Relaxed structures: BaRh2Si2

Films of BaRh2Si2 with (010) faces were cut to different thicknesses. Each has the bulk's composition, and bare surfaces. The in-plane lattice was held at the bulk's, and all atoms relaxed.

The (010) surface of BaRh2Si2 (P21/c), 6.6 Å film, relaxed in r2SCAN:
20
Lattice="7.6853 0.0171 0 -0.2059 7.9198 0 0 0 18.5447" pbc="T T F"
Rh 6.285 6.864 6.541
Ba 3.745 1.984 6.691
Si 6.184 4.575 6.731
Rh 0.721 4.952 7.092
Si 0.761 7.24 7.195
Si 6.615 0.581 8.153
Rh 6.747 2.957 8.295
Ba 3.687 6.034 8.381
Si 1.373 3.422 8.608
Rh 1.279 1.077 8.675
Rh 5.121 1.086 9.87
Si 5.216 3.43 9.937
Rh 2.904 2.948 10.25
Ba -0.155 6.025 10.163
Si 2.772 0.572 10.392
Si 4.604 7.249 11.35
Rh 4.564 4.961 11.453
Si 2.341 4.567 11.813
Ba 7.588 1.992 11.854
Rh 2.442 6.855 12.004

The (010) surface of BaRh2Si2 (P21/c), 6.6 Å film, relaxed in PBEsol:
20
Lattice="7.6369 0 0 -0.2221 7.8898 0 0 0 18.5447" pbc="T T F"
Rh 6.21 6.817 6.572
Ba 3.74 1.956 6.774
Si 6.1 4.541 6.777
Rh 0.695 4.936 7.096
Si 0.75 7.211 7.197
Si 6.577 0.557 8.17
Rh 6.714 2.921 8.308
Ba 3.641 6.006 8.417
Si 1.372 3.425 8.61
Rh 1.275 1.081 8.67
Rh 5.094 1.081 9.875
Si 5.19 3.425 9.934
Ba 7.46 6.006 10.127
Rh 2.895 2.921 10.236
Si 2.759 0.557 10.375
Si 4.568 7.211 11.347
Rh 4.513 4.936 11.448
Ba 7.559 1.956 11.771
Si 2.282 4.541 11.768
Rh 2.391 6.817 11.973

The (010) surface of BaRh2Si2 (P21/c), 10.0 Å film, relaxed in r2SCAN:
30
Lattice="7.6853 0.0171 0 -0.2059 7.9198 0 0 0 21.8645" pbc="T T F"
Rh 6.324 6.915 6.52
Ba 3.78 2.046 6.674
Si 6.212 4.627 6.715
Rh 0.751 4.989 7.081
Si 0.798 7.283 7.166
Si 6.674 0.635 8.128
Rh 6.765 3.009 8.288
Ba 3.723 6.11 8.328
Si 1.392 3.456 8.599
Rh 1.351 1.105 8.659
Rh 5.104 1.125 9.796
Si 5.178 3.464 9.914
Ba -0.131 6.038 10.144
Rh 2.904 2.995 10.265
Si 2.833 0.592 10.413
Si 4.646 7.345 11.451
Rh 4.575 4.942 11.6
Ba 7.611 1.899 11.72
Si 2.301 4.473 11.95
Rh 2.375 6.812 12.069
Rh 6.129 6.832 13.205
Si 6.087 4.481 13.266
Ba 3.756 1.827 13.536
Rh 0.715 4.928 13.577
Si 0.806 7.302 13.736
Si 6.681 0.654 14.698
Rh 6.728 2.948 14.783
Si 1.267 3.31 15.15
Ba 3.699 5.891 15.19
Rh 1.155 1.022 15.344

The (010) surface of BaRh2Si2 (P21/c), 10.0 Å film, relaxed in PBEsol:
30
Lattice="7.6369 0 0 -0.2221 7.8898 0 0 0 21.8645" pbc="T T F"
Rh 6.242 6.87 6.568
Ba 3.772 2.018 6.781
Si 6.131 4.596 6.786
Rh 0.727 4.974 7.103
Si 0.779 7.256 7.194
Si 6.635 0.61 8.168
Rh 6.732 2.975 8.32
Ba 3.673 6.087 8.376
Si 1.389 3.462 8.624
Rh 1.339 1.111 8.677
Rh 5.073 1.124 9.814
Si 5.156 3.461 9.927
Ba -0.146 6.021 10.145
Rh 2.892 2.965 10.269
Si 2.804 0.578 10.422
Si 4.61 7.311 11.442
Rh 4.522 4.924 11.595
Ba 7.56 1.869 11.719
Si 2.259 4.429 11.938
Rh 2.342 6.766 12.05
Si 6.026 4.428 13.24
Rh 6.076 6.779 13.187
Ba 3.742 1.803 13.489
Rh 0.682 4.915 13.545
Si 0.78 7.28 13.696
Si 6.636 0.634 14.671
Rh 6.688 2.915 14.761
Si 1.284 3.294 15.079
Ba 3.642 5.871 15.083
Rh 1.172 1.02 15.296

The (010) surface of BaRh2Si2 (P21/c), 13.3 Å film, relaxed in r2SCAN:
40
Lattice="7.6853 0.0171 0 -0.2059 7.9198 0 0 0 25.1842" pbc="T T F"
Rh 6.305 6.881 6.495
Ba 3.756 2.016 6.672
Si 6.199 4.594 6.692
Rh 0.734 4.963 7.074
Si 0.772 7.266 7.141
Si 6.65 0.603 8.105
Rh 6.746 2.977 8.271
Ba 3.7 6.08 8.3
Rh 1.329 1.081 8.647
Si 1.364 3.431 8.596
Rh 5.09 1.107 9.781
Si 5.172 3.447 9.898
Ba -0.146 6.014 10.126
Rh 2.896 2.98 10.244
Si 2.828 0.57 10.38
Si 4.611 7.313 11.427
Rh 4.576 4.913 11.597
Ba 7.593 1.853 11.687
Si 2.294 4.469 11.93
Rh 2.326 6.812 12.044
Rh 6.169 6.821 13.14
Si 6.137 4.477 13.254
Ba 3.75 1.844 13.497
Rh 0.733 4.904 13.588
Si 0.768 7.304 13.757
Si 6.671 0.578 14.804
Rh 6.738 2.988 14.94
Ba 3.697 6.023 15.059
Si 1.329 3.438 15.286
Rh 1.248 1.099 15.404
Rh 5.172 1.089 16.537
Si 5.207 3.44 16.588
Rh 2.904 2.969 16.913
Ba -0.143 6.072 16.884
Si 2.808 0.595 17.08
Si 4.615 7.275 18.043
Rh 4.576 4.972 18.111
Ba 7.599 2.025 18.512
Si 2.356 4.585 18.492
Rh 2.462 6.873 18.689

The (010) surface of BaRh2Si2 (P21/c), 13.3 Å film, relaxed in PBEsol:
40
Lattice="7.6369 0 0 -0.2221 7.8898 0 0 0 25.1842" pbc="T T F"
Rh 6.225 6.838 6.565
Ba 3.754 1.986 6.798
Si 6.12 4.565 6.784
Rh 0.713 4.948 7.112
Si 0.757 7.237 7.189
Si 6.614 0.578 8.167
Rh 6.716 2.944 8.322
Ba 3.65 6.056 8.366
Si 1.365 3.436 8.637
Rh 1.319 1.086 8.684
Rh 5.057 1.104 9.816
Si 5.148 3.442 9.929
Ba -0.157 5.994 10.147
Rh 2.883 2.95 10.27
Si 2.796 0.554 10.412
Si 4.574 7.279 11.439
Rh 4.521 4.894 11.607
Ba 7.54 1.82 11.7
Si 2.251 4.424 11.939
Rh 2.298 6.765 12.05
Rh 6.116 6.765 13.135
Si 6.069 4.424 13.246
Ba 3.722 1.82 13.485
Rh 0.703 4.894 13.577
Si 0.756 7.279 13.745
Si 6.615 0.554 14.772
Rh 6.702 2.95 14.914
Ba 3.662 5.994 15.037
Si 1.33 3.442 15.255
Rh 1.238 1.104 15.369
Rh 5.138 1.086 16.501
Si 5.184 3.436 16.548
Ba -0.168 6.056 16.819
Rh 2.898 2.944 16.862
Si 2.796 0.578 17.017
Si 4.575 7.237 17.995
Rh 4.532 4.948 18.072
Ba 7.573 1.986 18.386
Si 2.301 4.565 18.4
Rh 2.407 6.838 18.62
